Relaxed structures: CdZnS2

In strained CdZnS2, one Cd atom in 8 was replaced by In, Au or Bi. All runs used one cell of 32 atoms, in which the atoms and the lattice normal to the strained plane relaxed.

CdZnS2 (P-4m2), under -1.5% of biaxial strain in the (001) plane, relaxed in PBE (VASP):
{"group": "P-4m2", "cell": {"a": 3.939, "c": 5.854}, "sites": [["Cd", "1c", 0.5, 0.5, 0.5], ["S", "2g", 0, 0.5, 0.7753], ["Zn", "1a", 0, 0, 0]]}

In substituting for Cd in CdZnS2 (P-4m2), under -1.5% of biaxial strain in the (001) plane, 1 in 8, relaxed in PBE (VASP):
{"group": "I-42m", "cell": {"a": 11.143, "c": 11.822}, "sites": [["Cd", "2b", 0, 0, 0.5], ["Cd", "4c", 0, 0.5, 0], ["Cd", "8i", 0.2487, 0.2487, 0.499], ["In", "2a", 0, 0, 0], ["S", "8i", 0.1249, 0.1249, 0.6376], ["S", "8i", 0.1258, 0.1258, 0.1384], ["S", "16j", 0.1249, 0.3751, 0.3625], ["Zn", "16j", 0.0015, 0.2516, 0.7486]]}

Au substituting for Cd in CdZnS2 (P-4m2), under -1.5% of biaxial strain in the (001) plane, 1 in 8, relaxed in PBE (VASP):
{"group": "I-42m", "cell": {"a": 11.143, "c": 11.666}, "sites": [["Au", "2a", 0, 0, 0], ["Cd", "2b", 0, 0, 0.5], ["Cd", "4c", 0, 0.5, 0], ["Cd", "8i", 0.2447, 0.2447, 0.0007], ["S", "8i", 0.1201, 0.1201, 0.1387], ["S", "8i", 0.1269, 0.1269, 0.6352], ["S", "16j", 0.1245, 0.374, 0.8622], ["Zn", "16j", 0.0001, 0.2489, 0.2514]]}

Bi substituting for Cd in CdZnS2 (P-4m2), under -1.5% of biaxial strain in the (001) plane, 1 in 8, spin-polarized, relaxed in PBE (VASP):
{"group": "I-42m", "cell": {"a": 11.143, "c": 11.957}, "sites": [["Bi", "2a", 0, 0, 0], ["Cd", "2b", 0, 0, 0.5], ["Cd", "4c", 0, 0.5, 0], ["Cd", "8i", 0.2465, 0.2465, 0.9996], ["S", "8i", 0.1267, 0.1267, 0.6336], ["S", "8i", 0.1314, 0.1314, 0.1534], ["S", "16j", 0.1217, 0.3729, 0.8639], ["Zn", "16j", 0.0017, 0.2537, 0.7426]]}
